Relaxed structures from a DFT study of interstitial Cl in GeTe (R3m)

They can include metastable forms and reference structures, such as a clean host or a free molecule. Learned potentials proposed many of the starting structures, and made any amorphous part.

A periodic cell (1 Cl, 50 Ge and 50 Te atoms, charge +1), relaxed in r2SCAN+rVV10:
101
Lattice="10.4285 -6.0209 -7.205 0 12.0418 -7.205 10.4285 6.0209 7.205" pbc="T T T"
Ge 13.172 7.572 -11.1
Ge 10.222 3.457 -10.689
Ge 8.167 7.021 -10.616
Cl 11.238 6.469 -10.525
Te 10.397 -1.157 -9.358
Te 12.465 2.476 -9.358
Te 14.681 6.101 -9.364
Te 4.161 9.66 -9.389
Te 12.585 9.72 -9.403
Te 16.699 9.685 -9.374
Te 8.191 2.268 -9.34
Te 6.029 6.02 -9.339
Te 8.335 9.635 -9.345
Te 9.623 5.571 -8.677
Ge 8.351 11.945 -7.27
Ge 10.412 1.102 -7.244
Ge 12.431 4.771 -7.227
Ge 10.377 8.253 -7.222
Ge 14.593 8.348 -7.231
Ge 6.207 8.353 -7.215
Ge 18.766 8.416 -7.176
Ge 12.509 11.984 -7.218
Ge 16.701 11.956 -7.197
Ge 8.257 4.765 -6.595
Te 10.435 -3.545 -5.876
Te 2.18 10.899 -5.905
Te 8.334 0.031 -5.758
Te 12.498 0.04 -5.776
Te 14.566 3.672 -5.788
Te 12.5 7.252 -5.751
Te 16.666 7.265 -5.756
Te 10.409 10.831 -5.804
Te 6.253 10.875 -5.795
Te 14.584 10.871 -5.752
Te 4.132 7.276 -5.739
Te 18.789 10.896 -5.725
Te 6.081 3.581 -5.602
Te 10.446 3.614 -5.56
Te 8.277 7.321 -5.584
Ge 10.429 -1.344 -3.67
Ge 14.672 -1.173 -3.653
Ge 16.677 2.331 -3.665
Ge 4.121 9.6 -3.653
Ge 14.514 13.157 -3.69
Ge 6.281 -1.313 -3.641
Ge 4.154 2.337 -3.582
Ge 8.363 2.348 -3.645
Ge 12.542 2.311 -3.604
Ge 14.58 5.939 -3.636
Ge 18.7 5.921 -3.619
Ge 2.055 5.972 -3.628
Ge 6.235 5.99 -3.607
Ge 10.505 5.988 -3.611
Ge 16.609 9.513 -3.63
Ge 12.5 9.575 -3.62
Ge 6.348 13.194 -3.633
Ge 10.43 13.175 -3.644
Ge 8.338 9.627 -3.542
Te 10.434 1.219 -2.184
Te 18.746 1.235 -2.167
Te 6.265 1.259 -2.179
Te 4.146 4.864 -2.158
Te 8.365 4.892 -2.193
Te 6.211 8.497 -2.158
Te 12.487 12.058 -2.168
Te 10.404 15.676 -2.178
Te 2.028 1.238 -2.147
Te 14.631 1.237 -2.139
Te 12.533 4.849 -2.129
Te 16.641 4.821 -2.148
Te 10.429 8.509 -2.11
Te 14.562 8.453 -2.143
Te 8.367 12.115 -2.111
Ge 4.239 -0.081 -0.187
Ge 6.419 3.623 -0.223
Ge 10.428 3.536 -0.083
Ge 18.783 3.539 -0.084
Ge 2.085 3.583 -0.143
Ge 10.454 18.004 -0.056
Ge 14.629 3.524 0.043
Ge 12.495 7.132 -0.017
Ge 16.661 7.08 -0.016
Ge 4.152 7.178 -0.044
Ge 8.343 7.193 -0.042
Ge 6.265 10.774 -0.019
Ge 10.408 10.791 0.011
Ge 14.484 10.777 0.005
Ge 12.512 14.431 -0.024
Te 4.327 2.538 1.155
Te 12.481 2.444 1.432
Te 8.361 2.453 1.384
Te 6.258 6.085 1.398
Te 10.411 6.058 1.431
Te 8.323 9.655 1.441
Te 16.736 2.419 1.496
Te 14.578 6.032 1.475
Te 12.461 9.668 1.491
Te 10.414 13.347 1.499
Ge 8.342 4.741 3.541
Ge 12.494 4.737 3.573
Ge 10.39 8.344 3.56

A periodic cell (1 Cl, 50 Ge and 50 Te atoms, atomic moments summing to 0.7 μB), relaxed in r2SCAN+rVV10:
101
Lattice="10.4285 -6.0209 -7.205 0 12.0418 -7.205 10.4285 6.0209 7.205" pbc="T T T"
Ge 12.518 7.153 -10.914
Ge 10.445 3.561 -10.776
Ge 8.379 7.174 -10.834
Te 12.515 9.504 -9.548
Te 10.44 6.072 -9.37
Te 14.593 6.073 -9.378
Te 4.188 9.662 -9.352
Te 8.362 9.687 -9.378
Te 16.683 9.693 -9.385
Te 10.441 -1.132 -9.325
Te 8.428 2.425 -9.26
Te 12.526 2.474 -9.316
Te 6.302 6.043 -9.3
Ge 6.289 1.199 -7.228
Ge 10.42 1.17 -7.218
Ge 8.35 4.761 -7.228
Ge 12.526 4.796 -7.213
Ge 6.26 8.382 -7.214
Ge 10.412 8.397 -7.228
Ge 14.652 8.394 -7.234
Ge 4.158 11.997 -7.249
Te 10.421 -3.568 -5.773
Te 6.269 3.679 -5.75
Te 16.718 7.246 -5.773
Te 8.331 7.252 -5.762
Te 12.524 7.34 -5.751
Te 2.092 10.832 -5.802
Te 6.201 10.9 -5.767
Te 18.838 10.9 -5.775
Te 8.339 0.07 -5.737
Te 12.528 0.072 -5.746
Te 10.443 3.682 -5.74
Te 14.597 3.682 -5.745
Te 4.186 7.27 -5.742
Te 10.071 10.744 -5.609
Te 15.007 10.722 -5.592
Ge 12.545 12.019 -5.416
Ge 10.445 -1.247 -3.684
Ge 14.605 -1.242 -3.692
Ge 8.348 2.382 -3.712
Ge 12.526 2.356 -3.687
Ge 16.727 2.395 -3.729
Ge 6.275 -1.262 -3.633
Ge 4.179 2.393 -3.6
Ge 2.099 5.98 -3.6
Ge 6.257 6.002 -3.595
Ge 10.443 5.981 -3.64
Ge 14.615 5.978 -3.641
Ge 18.8 6.004 -3.588
Ge 4.182 9.582 -3.589
Ge 8.351 9.57 -3.589
Ge 16.713 9.566 -3.572
Ge 6.238 13.198 -3.633
Ge 12.53 9.58 -3.545
Ge 10.384 13.188 -3.502
Ge 14.663 13.176 -3.497
Te 10.363 1.287 -2.253
Te 14.695 1.306 -2.283
Te 6.272 1.274 -2.168
Te 18.772 1.274 -2.168
Te 8.352 4.892 -2.166
Te 12.524 4.875 -2.18
Te 16.692 4.895 -2.163
Te 2.096 1.336 -2.118
Te 4.182 4.89 -2.126
Te 6.199 8.452 -2.081
Te 10.433 8.482 -2.125
Te 14.613 8.483 -2.121
Te 8.303 12.071 -2.107
Te 10.422 15.694 -2.146
Te 12.518 12.083 -2.017
Cl 12.568 -0.046 -0.469
Ge 8.274 -0.036 -0.054
Ge 16.78 -0.042 -0.059
Ge 10.392 3.642 -0.068
Ge 14.656 3.638 -0.054
Ge 2.1 3.578 -0.02
Ge 6.284 3.557 -0.025
Ge 18.764 3.553 -0.016
Ge 4.206 7.187 -0.015
Ge 8.341 7.226 -0.037
Ge 12.53 7.176 -0.016
Ge 6.278 10.785 -0.027
Ge 10.465 10.797 -0.013
Ge 14.6 10.788 -0.007
Ge 8.368 14.405 -0.021
Ge 12.532 14.386 0.008
Ge 10.471 18.023 -0.044
Te 4.195 2.447 1.428
Te 10.411 6.118 1.44
Te 14.628 6.113 1.45
Te 8.354 9.71 1.445
Te 8.369 2.47 1.452
Te 16.672 2.46 1.459
Te 12.512 2.802 1.484
Te 6.281 6.09 1.461
Te 12.52 9.685 1.467
Te 10.431 13.296 1.463
Ge 8.354 4.764 3.567
Ge 12.53 4.787 3.595
Ge 10.452 8.411 3.609

A periodic cell (1 Cl, 50 Ge and 50 Te atoms, charge -1), relaxed in r2SCAN+rVV10:
101
Lattice="10.4285 -6.0209 -7.205 0 12.0418 -7.205 10.4285 6.0209 7.205" pbc="T T T"
Ge 10.445 3.591 -10.838
Ge 8.397 7.187 -10.848
Ge 12.537 7.213 -10.818
Te 10.442 -1.206 -9.359
Te 8.352 2.427 -9.355
Te 12.537 2.418 -9.373
Te 10.467 5.98 -9.359
Te 12.582 9.629 -9.367
Te 16.691 9.627 -9.369
Te 14.612 6.019 -9.347
Te 6.264 6.071 -9.346
Te 3.817 9.435 -9.285
Te 8.711 9.437 -9.281
Ge 10.464 1.216 -7.305
Ge 14.623 1.236 -7.195
Ge 8.351 4.807 -7.228
Ge 12.539 4.833 -7.197
Ge 16.692 4.831 -7.173
Ge 10.457 8.422 -7.229
Ge 14.607 8.41 -7.196
Ge 6.263 8.403 -7.117
Ge 4.166 12.072 -7.102
Ge 8.362 12.071 -7.104
Te 8.466 0.06 -5.878
Te 10.433 -3.604 -5.779
Te 12.539 0.005 -5.787
Te 6.265 3.602 -5.779
Te 10.446 3.62 -5.779
Te 4.166 7.221 -5.756
Te 8.359 7.222 -5.754
Te 2.086 10.83 -5.753
Te 10.442 10.83 -5.751
Te 14.602 10.821 -5.784
Te 18.778 10.821 -5.782
Te 14.61 3.622 -5.721
Te 12.591 7.184 -5.694
Te 16.692 7.229 -5.719
Te 6.263 10.856 -5.577
Cl 6.269 -1.167 -4.029
Ge 10.511 -1.22 -3.651
Ge 14.642 -1.185 -3.632
Ge 12.498 2.394 -3.612
Ge 16.691 2.396 -3.639
Ge 4.16 2.473 -3.643
Ge 8.367 2.477 -3.643
Ge 2.064 6.044 -3.632
Ge 6.259 6.048 -3.622
Ge 10.46 6.042 -3.63
Ge 14.604 6.035 -3.624
Ge 18.783 6.032 -3.627
Ge 4.185 9.644 -3.611
Ge 8.342 9.647 -3.608
Ge 12.511 9.61 -3.627
Ge 16.692 9.665 -3.599
Ge 6.265 13.234 -3.611
Ge 10.418 13.238 -3.614
Ge 14.56 13.207 -3.646
Te 2.123 1.187 -2.154
Te 10.404 1.186 -2.154
Te 14.6 1.207 -2.152
Te 18.784 1.207 -2.154
Te 12.516 4.814 -2.152
Te 4.151 4.866 -2.167
Te 8.371 4.871 -2.165
Te 10.42 8.438 -2.163
Te 12.49 12 -2.155
Te 10.377 15.652 -2.166
Te 16.694 4.82 -2.136
Te 6.264 8.44 -2.143
Te 14.607 8.451 -2.146
Te 8.343 12.038 -2.141
Te 6.264 1.625 -2.043
Ge 6.261 -1.205 -1.755
Ge 16.692 -0.014 -0.098
Ge 14.626 3.62 -0.054
Ge 18.76 3.621 -0.051
Ge 12.498 7.241 -0.096
Ge 16.692 7.2 -0.063
Ge 12.524 -0.002 -0.025
Ge 2.094 3.618 -0.03
Ge 10.434 3.618 -0.036
Ge 6.261 3.661 -0.024
Ge 8.332 7.255 0.015
Ge 14.604 10.828 -0.018
Ge 10.417 10.854 0.012
Ge 8.341 14.43 0.007
Ge 12.496 14.441 -0.027
Te 16.69 2.293 1.344
Te 14.493 6.078 1.329
Te 12.524 2.417 1.422
Te 10.421 6.026 1.417
Te 12.511 9.643 1.429
Te 4.185 2.435 1.46
Te 8.344 2.435 1.457
Te 6.262 6.123 1.521
Te 8.346 9.644 1.484
Te 10.362 13.207 1.513
Ge 8.31 4.836 3.572
Ge 12.45 4.801 3.55
Ge 10.459 8.416 3.591
Ge 10.43 6.023 7.183

A periodic cell (1 Cl, 50 Ge and 50 Te atoms, charge +1), relaxed in r2SCAN+rVV10:
101
Lattice="10.4285 -6.0209 -7.205 0 12.0418 -7.205 10.4285 6.0209 7.205" pbc="T T T"
Ge 13.16 7.596 -11.021
Ge 10.24 3.457 -10.7
Cl 11.229 6.454 -10.553
Ge 8.162 7.074 -10.624
Te 10.407 -1.224 -9.375
Te 8.215 2.217 -9.361
Te 12.477 2.401 -9.36
Te 14.705 6.038 -9.352
Te 4.156 9.611 -9.379
Te 16.701 9.637 -9.385
Te 6.034 5.981 -9.343
Te 8.329 9.592 -9.339
Te 12.575 9.706 -9.348
Te 9.593 5.524 -8.712
Ge 10.401 1.165 -7.218
Ge 12.434 4.822 -7.239
Ge 10.385 8.324 -7.235
Ge 6.211 8.415 -7.213
Ge 14.588 8.416 -7.221
Ge 18.765 8.462 -7.191
Ge 8.348 12.001 -7.248
Ge 16.707 12.021 -7.191
Ge 8.269 4.779 -6.588
Te 10.443 -3.56 -5.88
Te 2.148 10.816 -5.889
Te 8.33 -0.031 -5.757
Te 12.507 -0.014 -5.782
Te 14.568 3.624 -5.8
Te 12.495 7.207 -5.76
Te 16.677 7.226 -5.759
Te 6.248 10.827 -5.785
Te 10.425 10.788 -5.8
Te 14.592 10.827 -5.758
Te 6.101 3.518 -5.671
Te 4.138 7.223 -5.75
Te 18.792 10.853 -5.73
Te 10.463 3.545 -5.594
Te 8.299 7.292 -5.583
Ge 18.707 5.931 -3.66
Ge 14.512 13.217 -3.659
Ge 10.426 -1.278 -3.645
Ge 6.265 -1.25 -3.622
Ge 14.649 -1.142 -3.639
Ge 4.147 2.379 -3.573
Ge 8.363 2.373 -3.619
Ge 12.536 2.376 -3.576
Ge 16.678 2.375 -3.646
Ge 2.065 6.021 -3.626
Ge 6.238 6.046 -3.611
Ge 10.472 6.041 -3.591
Ge 14.583 5.998 -3.631
Ge 12.493 9.623 -3.63
Ge 16.61 9.578 -3.625
Ge 4.125 9.66 -3.646
Ge 8.334 9.668 -3.565
Ge 6.347 13.25 -3.639
Ge 10.411 13.241 -3.649
Te 2.045 1.177 -2.159
Te 6.267 1.189 -2.178
Te 10.431 1.159 -2.172
Te 18.753 1.178 -2.175
Te 4.168 4.818 -2.175
Te 8.374 4.831 -2.194
Te 16.643 4.78 -2.172
Te 6.227 8.45 -2.16
Te 14.568 8.404 -2.156
Te 12.472 12.018 -2.175
Te 10.411 15.64 -2.179
Te 14.633 1.199 -2.134
Te 12.531 4.802 -2.136
Te 10.428 8.457 -2.128
Te 8.362 12.072 -2.128
Ge 6.388 3.673 -0.172
Ge 4.211 -0.038 -0.134
Ge 2.075 3.646 -0.13
Ge 10.436 3.593 -0.059
Ge 18.784 3.599 -0.065
Ge 8.342 7.221 -0.055
Ge 12.513 14.457 -0.062
Ge 12.511 -0.011 -0.015
Ge 14.614 3.568 0.022
Ge 16.643 7.112 -0.021
Ge 4.157 7.229 -0.044
Ge 12.491 7.198 -0.012
Ge 6.258 10.84 -0.022
Ge 10.403 10.836 0.027
Ge 14.488 10.844 -0.005
Te 4.331 2.49 1.176
Te 8.363 2.399 1.388
Te 12.488 2.396 1.431
Te 6.267 6.031 1.392
Te 10.419 6.001 1.42
Te 8.324 9.604 1.428
Te 16.722 2.378 1.475
Te 14.575 5.978 1.463
Te 12.468 9.613 1.475
Te 10.421 13.301 1.488
Ge 8.339 4.801 3.55
Ge 12.486 4.787 3.576
Ge 10.397 8.402 3.573
Ge 10.445 6.023 7.162

A periodic cell (1 Cl, 25 Ge and 25 Te atoms, charge +1), relaxed in r2SCAN+rVV10:
51
Lattice="0 0 -10.8076 10.4285 6.0209 -3.6025 0 -12.0418 -3.6025" pbc="T T T"
Te 10.367 -3.653 -16.571
Ge 8.394 -4.805 -14.64
Ge 10.338 -1.24 -14.524
Te 2.012 -5.995 -12.957
Te 6.252 -6.018 -12.985
Te 8.304 -2.493 -13.046
Te 4.146 -2.347 -12.99
Te 10.371 1.2 -13.033
Te 8.271 4.771 -13.023
Te 6.446 0.937 -12.771
Ge 4.322 -7.156 -11.07
Ge 6.243 -3.659 -10.865
Ge 2.009 -3.647 -10.887
Ge 4.199 -0.117 -10.893
Ge 8.324 -0.063 -10.793
Ge 6.296 3.635 -10.844
Te 1.908 -8.395 -9.477
Te 4.11 2.373 -9.468
Te 4.148 -4.888 -9.446
Te 8.322 -4.822 -9.358
Te 6.243 -1.28 -9.356
Te 2.023 -1.241 -9.366
Te 8.342 2.402 -9.383
Ge 0.146 -9.514 -7.491
Ge 6.366 -5.977 -7.494
Ge 6.388 1.29 -7.463
Ge 8.521 4.918 -7.455
Ge 0.035 -2.373 -7.431
Ge 2.063 1.189 -7.39
Ge 2.015 -6.052 -7.329
Ge 4.096 -2.471 -7.319
Ge 8.274 -2.465 -7.285
Ge 10.381 1.21 -7.263
Te 6.504 3.754 -6.149
Te 4.114 -0.172 -5.876
Te 0.023 0.013 -5.902
Te 0.042 -7.281 -5.786
Te 6.224 -3.669 -5.828
Te 1.997 -3.608 -5.835
Te 8.267 0.014 -5.842
Te 10.417 3.597 -5.76
Te 4.037 -6.936 -5.558
Cl 4.515 2.606 -4.375
Ge 2.261 -1.14 -3.884
Ge 8.442 2.474 -3.89
Ge 2.002 -8.345 -3.689
Ge 6.195 -1.26 -3.73
Ge 10.367 5.982 -3.671
Ge 4.108 -4.803 -3.587
Ge 4.261 2.455 -2.173
Te 1.971 1.138 -2.107

A periodic cell (1 Cl, 25 Ge and 25 Te atoms, charge +2, net moment 1 μB), relaxed in HSE06:
51
Lattice="0 0 -10.8076 10.4285 6.0209 -3.6025 0 -12.0418 -3.6025" pbc="T T T"
Te 8.353 -7.213 -16.532
Ge 6.305 -8.399 -14.57
Ge 6.287 -1.243 -14.42
Ge 10.397 -1.226 -14.439
Ge 8.16 -4.911 -14.32
Te 0.009 -9.567 -13.058
Te 2.05 -6.051 -13.017
Te 6.066 -6.021 -12.998
Te 4.133 -2.403 -13.032
Te 6.26 1.218 -12.969
Te 8.35 -2.458 -12.931
Te 9.615 -6.458 -12.414
Ge 4.182 -0.104 -11
Ge 4.142 -7.106 -10.852
Ge 2.111 -3.65 -10.856
Ge 6.22 -3.629 -10.864
Ge 8.275 -0.072 -10.886
Ge 2.889 -10.356 -10.814
Ge 10.362 -3.69 -10.831
Ge 10.231 3.521 -10.718
Ge 8.307 -7.238 -10.292
Te 4.19 2.413 -9.568
Te 2.171 -1.263 -9.523
Te 0.006 -4.801 -9.358
Te 6.22 -1.22 -9.402
Te 10.409 -1.231 -9.409
Te 8.242 2.255 -9.387
Te 6.175 -8.469 -9.271
Te 2.144 -8.26 -9.281
Te 4.211 -4.801 -9.32
Te 8.298 -4.749 -9.22
Ge 10.397 1.179 -7.275
Ge 4.145 -9.647 -7.166
Ge 2.054 -5.966 -7.203
Ge 6.252 -6.018 -7.205
Ge 4.135 -2.397 -7.238
Ge 8.348 -2.388 -7.216
Ge 6.364 1.131 -7.245
Cl 1.043 0.416 -6.933
Te 4.173 -7.221 -5.756
Te 2.05 -10.854 -5.721
Te 2.031 -3.559 -5.734
Te 6.258 -3.6 -5.747
Te 4.374 0.005 -5.685
Te 8.385 0.03 -5.713
Ge 2.005 -8.402 -3.765
Ge 4.067 -4.85 -3.701
Ge 1.983 -1.218 -3.636
Ge 8.34 2.419 -3.612
Te 0.032 -2.475 -2.029
Ge 0.052 0.02 -0.037

A periodic cell (1 Cl, 25 Ge and 25 Te atoms, net moment 1 μB), relaxed in HSE06:
51
Lattice="0 0 -10.8076 10.4285 6.0209 -3.6025 0 -12.0418 -3.6025" pbc="T T T"
Te 10.393 -3.639 -16.562
Ge 8.314 -4.813 -14.53
Ge 2.027 -8.526 -14.398
Ge 4.273 -4.78 -14.446
Te 10.333 1.273 -13.112
Te 6.287 -6.027 -12.994
Te 10.393 -5.983 -13.038
Te 4.197 -2.412 -12.994
Te 8.386 -2.405 -13.014
Te 6.291 1.124 -13.039
Te 8.375 4.833 -13.014
Te 2.081 -6.047 -12.903
Ge 6.275 -3.622 -11.005
Ge 4.167 -7.253 -10.949
Ge 0.021 -7.235 -10.933
Ge 10.374 -3.663 -10.894
Ge 2.079 -3.638 -10.949
Ge 8.29 -0.053 -10.895
Ge 4.13 -0.029 -10.903
Ge 10.362 3.601 -10.908
Ge 6.281 3.534 -10.836
Te 4.287 -4.773 -9.576
Te 2.116 -8.581 -9.512
Te 8.347 -4.85 -9.413
Te 2.09 -1.247 -9.45
Te 6.247 -1.215 -9.414
Te 4.191 2.363 -9.395
Te 8.475 2.327 -9.319
Te 10.164 -1.375 -9.216
Cl 2.213 -5.974 -7.66
Ge 6.279 -6.072 -7.311
Ge 8.306 -2.453 -7.325
Ge 4.157 -2.403 -7.309
Ge 2.064 1.175 -7.349
Ge 6.242 1.162 -7.296
Ge 8.317 4.764 -7.301
Ge 10.336 1.17 -7.192
Te 4.216 -0.015 -5.81
Te 8.32 -0.047 -5.757
Te 6.244 3.605 -5.846
Te 10.415 3.621 -5.791
Te 2.098 -10.714 -5.72
Te 4.553 -7.494 -5.653
Te 6.161 -3.691 -5.739
Te 2.061 -3.186 -5.651
Ge 2.17 -6 -5.397
Ge 6.265 -1.266 -3.723
Ge 4.146 2.321 -3.705
Ge 8.327 2.37 -3.745
Ge 10.404 5.999 -3.694
Ge 2.046 -1.176 -3.633

A periodic cell (1 Cl, 25 Ge and 25 Te atoms, charge +2, net moment 1 μB), relaxed in DD-RSH-CAM:
51
Lattice="0 0 -10.8076 10.4285 6.0209 -3.6025 0 -12.0418 -3.6025" pbc="T T T"
Te 8.37 -7.201 -16.523
Ge 6.315 -8.392 -14.604
Ge 10.39 -1.233 -14.452
Ge 8.155 -4.904 -14.335
Te 0.027 -9.568 -13.034
Te 2.054 -6.053 -13
Te 6.074 -6.021 -12.975
Te 4.139 -2.401 -13.024
Te 6.263 1.222 -12.96
Te 8.348 -2.455 -12.914
Te 9.626 -6.44 -12.411
Ge 4.197 -0.1 -11.026
Ge 2.861 -10.362 -10.855
Ge 4.137 -7.119 -10.861
Ge 2.117 -3.654 -10.874
Ge 6.223 -3.633 -10.87
Ge 8.279 -0.068 -10.889
Ge 10.358 -3.699 -10.847
Ge 10.226 3.518 -10.728
Ge 8.281 -7.25 -10.301
Te 4.218 2.421 -9.58
Te 2.186 -1.256 -9.524
Te 6.224 -1.215 -9.385
Te 10.414 -1.23 -9.397
Te 8.245 2.267 -9.363
Te 2.122 -8.278 -9.265
Te 0.011 -4.798 -9.349
Te 4.217 -4.809 -9.302
Te 6.152 -8.479 -9.229
Te 8.293 -4.75 -9.2
Ge 4.127 -2.391 -7.252
Ge 6.351 1.137 -7.251
Ge 10.395 1.18 -7.287
Ge 4.137 -9.65 -7.18
Ge 2.051 -5.963 -7.218
Ge 6.255 -6.011 -7.218
Ge 8.355 -2.385 -7.218
Cl 1.051 0.364 -6.936
Te 2.047 -10.858 -5.704
Te 4.176 -7.218 -5.742
Te 2.028 -3.552 -5.719
Te 6.255 -3.592 -5.733
Te 4.354 0.01 -5.671
Te 8.383 0.041 -5.694
Ge 2.018 -8.406 -3.774
Ge 4.065 -4.853 -3.705
Ge 1.972 -1.222 -3.649
Ge 6.288 -1.241 -3.636
Ge 8.344 2.425 -3.629
Te 0.027 -2.479 -2.013
Ge 0.062 0.027 -0.059

A periodic cell (1 Cl, 25 Ge and 25 Te atoms, net moment 1 μB), relaxed in DD-RSH-CAM:
51
Lattice="0 0 -10.8076 10.4285 6.0209 -3.6025 0 -12.0418 -3.6025" pbc="T T T"
Te 8.366 -7.202 -16.604
Te 10.39 -3.632 -16.54
Ge 8.309 -4.821 -14.545
Te 10.321 1.283 -13.088
Te 6.282 -6.036 -12.976
Te 10.397 -5.986 -13.025
Te 4.188 -2.413 -12.973
Te 8.379 -2.408 -12.986
Te 6.291 1.125 -13.028
Te 2.078 -6.049 -12.862
Ge 6.273 -3.624 -11.011
Ge 4.163 -7.251 -10.95
Ge 0.025 -7.232 -10.926
Ge 10.375 -3.665 -10.928
Ge 2.078 -3.642 -10.948
Ge 4.133 -0.025 -10.918
Ge 8.288 -0.048 -10.933
Ge 10.356 3.597 -10.938
Ge 6.289 3.518 -10.841
Te 4.289 -4.774 -9.556
Te 2.119 -8.594 -9.487
Te 8.353 -4.842 -9.403
Te 2.088 -1.242 -9.438
Te 6.263 -1.213 -9.404
Te 4.19 2.37 -9.381
Te 8.481 2.327 -9.306
Te 10.159 -1.374 -9.226
Cl 2.216 -5.974 -7.644
Ge 6.287 -6.067 -7.355
Ge 4.165 -2.4 -7.354
Ge 2.065 1.174 -7.361
Ge 10.395 -6.036 -7.311
Ge 8.296 -2.462 -7.342
Ge 6.243 1.155 -7.309
Ge 8.32 4.764 -7.318
Ge 10.338 1.157 -7.198
Te 4.216 -0.027 -5.796
Te 6.249 3.606 -5.833
Te 10.418 3.621 -5.775
Te 2.101 -10.709 -5.708
Te 4.569 -7.498 -5.674
Te 6.163 -3.691 -5.729
Te 2.066 -3.172 -5.672
Te 8.325 -0.053 -5.733
Ge 2.182 -5.996 -5.357
Ge 8.326 2.372 -3.756
Ge 4.273 -4.779 -3.651
Ge 6.254 -1.268 -3.738
Ge 4.142 2.319 -3.737
Ge 2.015 -8.516 -3.597
Ge 2.037 -1.164 -3.639

A periodic cell (1 Cl, 25 Ge and 25 Te atoms, charge +3), relaxed in DD-RSH-CAM:
51
Lattice="0 0 -10.8076 10.4285 6.0209 -3.6025 0 -12.0418 -3.6025" pbc="T T T"
Ge 6.29 -8.392 -14.574
Ge 10.332 -1.328 -14.546
Ge 8.165 -4.716 -14.21
Te 4.113 -2.32 -13.021
Te 8.198 -2.222 -12.967
Te 6.289 1.272 -12.961
Te 0.027 -9.641 -12.941
Te 2.077 -6.016 -12.917
Te 6.098 -6.018 -12.897
Te 8.384 4.823 -12.944
Te 9.62 -5.349 -11.636
Ge 4.244 -7.196 -10.882
Ge 2.115 -3.749 -10.911
Ge 4.291 -0.057 -10.935
Ge 6.171 -3.681 -10.829
Ge 8.275 -0.02 -10.842
Te 2.185 -1.212 -9.49
Te 2.062 -8.53 -9.434
Te 0.038 -4.876 -9.419
Te 4.257 2.455 -9.433
Te 8.372 2.453 -9.385
Te 8.135 -4.941 -9.271
Te 4.169 -4.839 -9.304
Te 6.288 -1.234 -9.322
Ge 2.345 1.14 -7.656
Ge 0.016 -2.681 -7.517
Ge 2.1 -5.97 -7.284
Ge 6.24 1.111 -7.287
Ge 0.667 -9.24 -7.241
Ge 6.234 -6.075 -7.186
Ge 4.168 -2.441 -7.236
Ge 8.337 -2.434 -7.221
Ge 8.235 4.442 -7.162
Cl 0.576 -0.213 -6.643
Te 2.079 -3.612 -5.761
Te 4.154 0.031 -5.8
Te 8.341 -0.01 -5.753
Te 4.181 -7.193 -5.709
Te 0.016 -7.061 -5.687
Te 6.291 -3.616 -5.658
Te 6.169 3.516 -5.642
Ge 6.184 -1.146 -3.752
Ge 4.082 -4.83 -3.673
Ge 2.017 -1.169 -3.655
Ge 8.37 2.447 -3.663
Ge 2.072 -8.447 -3.619
Ge 0.001 -4.841 -3.611
Ge 4.241 2.417 -3.639
Te 0.001 -2.418 -2.065
Te 2.234 1.241 -2.063
Ge 0.004 -0.024 -0.082

A periodic cell (25 Ge and 25 Te atoms), relaxed in DD-RSH-CAM:
50
Lattice="0 0 -10.8076 10.4285 6.0209 -3.6025 0 -12.0418 -3.6025" pbc="T T T"
Te 8.365 -7.211 -16.551
Ge 8.323 -4.826 -14.466
Ge 10.42 -1.218 -14.457
Te 0.018 -9.621 -12.943
Te 4.182 -9.621 -12.937
Te 2.099 -6.01 -12.942
Te 6.267 -6.011 -12.926
Te 4.189 -2.396 -12.94
Te 8.356 -2.395 -12.943
Te 6.282 1.218 -12.943
Ge 2.059 -10.839 -10.862
Ge 4.175 -7.225 -10.865
Ge 8.335 -7.214 -10.862
Ge 2.073 -3.617 -10.868
Ge 6.257 -3.625 -10.863
Ge 4.162 -0.011 -10.869
Ge 8.332 -0.001 -10.861
Ge 6.233 3.592 -10.856
Ge 10.408 3.591 -10.872
Te 8.366 -4.795 -9.351
Te 0.012 -12.033 -9.343
Te 2.103 -8.409 -9.318
Te 6.276 -8.41 -9.345
Te 0.014 -4.8 -9.333
Te 4.193 -4.803 -9.342
Te 2.102 -1.191 -9.336
Te 6.275 -1.185 -9.336
Te 8.354 2.419 -9.338
Ge 0.006 -9.633 -7.314
Ge 4.162 -9.636 -7.256
Ge 2.077 -6.027 -7.255
Ge 6.262 -6.022 -7.288
Ge 4.158 -2.412 -7.26
Ge 8.325 -2.421 -7.264
Ge 6.245 1.192 -7.265
Ge 10.413 1.199 -7.265
Te 2.103 -10.82 -5.745
Te 0.019 -7.208 -5.746
Te 4.195 -7.206 -5.741
Te 2.099 -3.588 -5.733
Te 6.274 -3.597 -5.746
Te 4.183 0.016 -5.735
Te 8.356 0.014 -5.735
Ge 2.074 -8.442 -3.669
Ge 4.148 -4.829 -3.652
Ge 2.082 -1.213 -3.654
Ge 6.231 -1.206 -3.666
Ge 8.338 2.401 -3.666
Ge 10.418 6.008 -3.658
Te 0.019 -2.391 -2.134
